Relaxed structures: Hg2SSe

Films of Hg2SSe with (11-20) faces were cut to different thicknesses. Each has the bulk's composition, and bare surfaces. The in-plane lattice was held at the bulk's, and all atoms relaxed.

The (11-20) surface of Hg2SSe (P3m1), 4.3 Å film, relaxed in PBE (GPAW):
8
Lattice="7.1001 0 0 0 7.51 0 0 0 15.1683" pbc="T T F"
Se 1.019 3.905 6.213
S 4.581 6.117 6.437
Hg 3.425 3.971 7.25
Hg 6.938 6.034 7.322
Hg 6.938 2.279 7.847
Hg 3.425 0.216 7.918
S 4.581 2.362 8.731
Se 1.019 0.15 8.955

The (11-20) surface of Hg2SSe (P3m1), 6.5 Å film, relaxed in PBE (GPAW):
12
Lattice="7.1001 0 0 0 7.51 0 0 0 17.3365" pbc="T T F"
Se 0.954 3.503 6.3
S 4.521 6.425 6.463
Hg 3.344 4.284 6.911
Hg 6.877 5.745 6.889
Hg 3.801 0.139 8.668
Hg 0.076 2.467 8.668
S 4.516 2.642 8.668
Se 1.005 7.41 8.668
Hg 3.344 4.284 10.425
Hg 6.877 5.745 10.447
S 4.521 6.425 10.874
Se 0.954 3.503 11.037

The (11-20) surface of Hg2SSe (P3m1), 8.7 Å film, relaxed in PBE (GPAW):
16
Lattice="7.1001 0 0 0 7.51 0 0 0 19.5048" pbc="T T F"
Se 0.985 3.761 6.179
S 4.532 6.205 6.434
Hg 3.391 4.06 7.179
Hg 6.93 5.925 7.159
Hg 3.585 0.163 8.229
Hg 7.015 2.394 8.151
S 4.518 2.491 8.796
Se 0.969 0.035 8.875
Se 0.969 3.79 10.629
S 4.518 6.246 10.709
Hg 3.585 3.918 11.276
Hg 7.015 6.149 11.354
Hg 3.391 0.305 12.325
Hg 6.93 2.17 12.346
S 4.532 2.45 13.071
Se 0.985 0.006 13.326
